Relaxed structures: Au3Cu2

The outermost plane of Au on both faces of a (001) film of Au3Cu2 was replaced by Zn, Pd or Ag. The film has 15 atoms in its cell. They relaxed, at the in-plane lattice that an earlier step gave it.

A (001) film of Au3Cu2, about 13 Å thick ({111} on the underlying tetragonal axes), relaxed in PBEsol:
15
Lattice="3.9899 0 0 -1.9949 4.1817 0 0 0 25.2702" pbc="T T F"
Au 0 0.621 6.644
Cu 1.995 2.06 7.333
Au 0 3.581 8.041
Cu 0 1.118 9.179
Au 1.995 2.729 9.88
Au 1.995 0.215 10.928
Cu 0 1.787 11.717
Au 1.995 3.38 12.635
Cu 1.995 0.791 13.553
Au 0 2.364 14.342
Au 1.995 4.032 15.391
Cu 1.995 1.461 16.091
Au 0 3.179 17.229
Cu 0 0.518 17.937
Au 1.995 1.958 18.626

A (001) film of Au3Cu2, about 13 Å thick ({111} on the underlying tetragonal axes), relaxed in r2SCAN:
15
Lattice="3.9899 0 0 -1.9949 4.1817 0 0 0 25.2702" pbc="T T F"
Au 0 0.653 6.52
Cu 1.995 2.088 7.238
Au 0 3.607 7.951
Cu 0 1.133 9.1
Au 1.995 2.742 9.819
Au 1.995 0.233 10.909
Cu 0 1.799 11.697
Au 1.995 3.38 12.635
Cu 1.995 0.78 13.573
Au 0 2.346 14.361
Au 1.995 4.018 15.451
Cu 1.995 1.446 16.17
Au 0 3.153 17.319
Cu 0 0.491 18.032
Au 1.995 1.925 18.75

A (001) film of Au3Cu2, about 13 Å thick ({111} on the underlying tetragonal axes), with Zn for the outermost Au, relaxed in PBEsol:
15
Lattice="3.9899 0 0 -1.9949 4.1817 0 0 0 24.9818" pbc="T T F"
Zn 1.995 4.008 6.853
Au 0 2.485 7.146
Cu 1.995 0.85 7.785
Cu 0 1.04 9.277
Au 1.995 2.692 9.614
Au 1.995 0.147 10.746
Cu 0 1.756 11.666
Au 1.995 3.38 12.491
Cu 1.995 0.822 13.316
Au 0 2.432 14.236
Au 1.995 4.069 15.368
Cu 1.995 1.538 15.705
Cu 0 1.728 17.196
Au 1.995 0.093 17.836
Zn 1.995 2.752 18.129

A (001) film of Au3Cu2, about 13 Å thick ({111} on the underlying tetragonal axes), with Zn for the outermost Au, relaxed in r2SCAN:
15
Lattice="3.9899 0 0 -1.9949 4.1817 0 0 0 24.9818" pbc="T T F"
Zn 1.995 4.018 6.741
Au 0 2.484 7.008
Cu 1.995 0.856 7.702
Cu 0 1.058 9.204
Au 1.995 2.706 9.552
Au 1.995 0.166 10.721
Cu 0 1.761 11.649
Au 1.995 3.38 12.491
Cu 1.995 0.818 13.333
Au 0 2.412 14.26
Au 1.995 4.055 15.43
Cu 1.995 1.52 15.778
Cu 0 1.723 17.28
Au 1.995 0.095 17.974
Zn 1.995 2.742 18.241

A (001) film of Au3Cu2, about 13 Å thick ({111} on the underlying tetragonal axes), with Pd for the outermost Au, relaxed in PBEsol:
15
Lattice="3.9899 0 0 -1.9949 4.1817 0 0 0 24.9818" pbc="T T F"
Pd 0 0.605 6.567
Cu 1.995 2.017 7.264
Au 0 3.553 7.869
Cu 0 1.103 9.015
Au 1.995 2.745 9.75
Au 1.995 0.23 10.795
Cu 0 1.798 11.544
Au 1.995 3.38 12.491
Cu 1.995 0.781 13.438
Au 0 2.349 14.187
Au 1.995 4.015 15.232
Cu 1.995 1.476 15.967
Au 0 3.207 17.113
Cu 0 0.562 17.718
Pd 1.995 1.973 18.415

A (001) film of Au3Cu2, about 13 Å thick ({111} on the underlying tetragonal axes), with Pd for the outermost Au, relaxed in r2SCAN:
15
Lattice="3.9899 0 0 -1.9949 4.1817 0 0 0 24.9818" pbc="T T F"
Pd 0 0.655 6.438
Cu 1.995 2.039 7.186
Au 0 3.575 7.756
Cu 0 1.118 8.922
Au 1.995 2.767 9.692
Au 1.995 0.255 10.782
Cu 0 1.816 11.509
Au 1.995 3.38 12.491
Cu 1.995 0.762 13.473
Au 0 2.324 14.2
Au 1.995 3.994 15.29
Cu 1.995 1.46 16.06
Au 0 3.186 17.226
Cu 0 0.54 17.796
Pd 1.995 1.924 18.544

A (001) film of Au3Cu2, about 13 Å thick ({111} on the underlying tetragonal axes), with Ag for the outermost Au, relaxed in PBEsol:
15
Lattice="3.9899 0 0 -1.9949 4.1817 0 0 0 24.9818" pbc="T T F"
Ag 0 0.535 6.405
Cu 1.995 1.941 7.313
Au 0 3.533 7.853
Cu 0 1.089 8.978
Au 1.995 2.732 9.757
Au 1.995 0.217 10.781
Cu 0 1.785 11.563
Au 1.995 3.38 12.491
Cu 1.995 0.794 13.419
Au 0 2.362 14.201
Au 1.995 4.028 15.225
Cu 1.995 1.489 16.004
Au 0 3.227 17.129
Cu 0 0.637 17.669
Ag 1.995 2.044 18.577

A (001) film of Au3Cu2, about 13 Å thick ({111} on the underlying tetragonal axes), with Ag for the outermost Au, relaxed in r2SCAN:
15
Lattice="3.9899 0 0 -1.9949 4.1817 0 0 0 24.9818" pbc="T T F"
Ag 0 0.578 6.267
Cu 1.995 1.951 7.242
Au 0 3.542 7.731
Cu 0 1.103 8.895
Au 1.995 2.75 9.699
Au 1.995 0.237 10.762
Cu 0 1.798 11.544
Au 1.995 3.38 12.491
Cu 1.995 0.781 13.437
Au 0 2.342 14.22
Au 1.995 4.01 15.283
Cu 1.995 1.475 16.087
Au 0 3.218 17.251
Cu 0 0.628 17.74
Ag 1.995 2.001 18.715
